Relaxed structures: InGa3Al2N6

In InGa3Al2N6, every In atom was replaced by Sc or Sb. Each began in the structure of InGa3Al2N6, and the atoms and the lattice relaxed within its symmetry.

ScGa3Al2N6 (Cm), relaxed in PBE (VASP):
{"group": "Cm", "cell": {"a": 11.796, "b": 3.235, "c": 7.681, "beta": 104.3}, "sites": [["Al", "2a", 0.2782, 0.5, 0.5472], ["Al", "2a", 0.3912, 0, 0.282], ["Ga", "2a", 0.0532, 0, 0.6041], ["Ga", "2a", 0.1105, 0, 0.2284], ["Ga", "2a", 0.4462, 0, 0.8906], ["N", "2a", 0.0943, 0.5, 0.0767], ["N", "2a", 0.151, 0.5, 0.6611], ["N", "2a", 0.2673, 0, 0.4066], ["N", "2a", 0.329, 0, 0.0319], ["N", "2a", 0.424, 0.5, 0.7337], ["N", "2a", 0.4786, 0.5, 0.3475], ["Sc", "2a", 0.2265, 0.5, 0.9402]]}
